Relaxed structures: WMo7N8

Biaxial strain was applied to WMo7N8 in the (100) plane. Positive strain is tensile. Indices refer to the conventional cell of the ordered crystal (P2/m). On the hexagonal axes of the simpler crystal in which Mo and W aren't told apart, (100) is of the type {10-10}. The atoms and the rest of the lattice relaxed, so that the only stress is the imposed one.

WMo7N8 (P2/m), -0.5% biaxial strain in the (100) plane, relaxed in PBE (VASP):
{"group": "P2/m", "cell": {"a": 4.975, "b": 2.843, "c": 11.354, "beta": 90.02}, "sites": [["Mo", "1a", 0, 0, 0], ["Mo", "1e", 0.5, 0.5, 0], ["Mo", "1h", 0.5, 0.5, 0.5], ["Mo", "2m", 0.0018, 0, 0.2487], ["Mo", "2n", 0.4981, 0.5, 0.2497], ["N", "2m", 0.3293, 0, 0.6252], ["N", "2m", 0.3325, 0, 0.1247], ["N", "2n", 0.1654, 0.5, 0.3758], ["N", "2n", 0.1682, 0.5, 0.8748], ["W", "1c", 0, 0, 0.5]]}

WMo7N8 (P2/m), +0.5% biaxial strain in the (100) plane, relaxed in PBE (VASP):
{"group": "P2/m", "cell": {"a": 4.938, "b": 2.871, "c": 11.468, "beta": 90.01}, "sites": [["Mo", "1a", 0, 0, 0], ["Mo", "1e", 0.5, 0.5, 0], ["Mo", "1h", 0.5, 0.5, 0.5], ["Mo", "2m", 0.0015, 0, 0.2488], ["Mo", "2n", 0.4984, 0.5, 0.2497], ["N", "2m", 0.3316, 0, 0.6252], ["N", "2m", 0.3346, 0, 0.1247], ["N", "2n", 0.1631, 0.5, 0.3759], ["N", "2n", 0.1659, 0.5, 0.8748], ["W", "1c", 0, 0, 0.5]]}

WMo7N8 (P2/m), +1% biaxial strain in the (100) plane, relaxed in PBE (VASP):
{"group": "P2/m", "cell": {"a": 4.922, "b": 2.886, "c": 11.525, "beta": 90.01}, "sites": [["Mo", "1a", 0, 0, 0], ["Mo", "1e", 0.5, 0.5, 0], ["Mo", "1h", 0.5, 0.5, 0.5], ["Mo", "2m", 0.0014, 0, 0.2488], ["Mo", "2n", 0.4986, 0.5, 0.2497], ["N", "2m", 0.3327, 0, 0.6251], ["N", "2m", 0.3356, 0, 0.1248], ["N", "2n", 0.1621, 0.5, 0.376], ["N", "2n", 0.1649, 0.5, 0.8748], ["W", "1c", 0, 0, 0.5]]}

WMo7N8 (P2/m), +1% biaxial strain in the (100) plane, other dimensions held, relaxed in PBE (VASP):
{"group": "P2/m", "cell": {"a": 4.956, "b": 2.886, "c": 11.525, "beta": 90.01}, "sites": [["Mo", "1a", 0, 0, 0], ["Mo", "1e", 0.5, 0.5, 0], ["Mo", "1h", 0.5, 0.5, 0.5], ["Mo", "2m", 0.0025, 0, 0.2488], ["Mo", "2n", 0.4975, 0.5, 0.2497], ["N", "2m", 0.3317, 0, 0.6252], ["N", "2m", 0.3348, 0, 0.1246], ["N", "2n", 0.1629, 0.5, 0.3762], ["N", "2n", 0.1657, 0.5, 0.8747], ["W", "1c", 0, 0, 0.5]]}
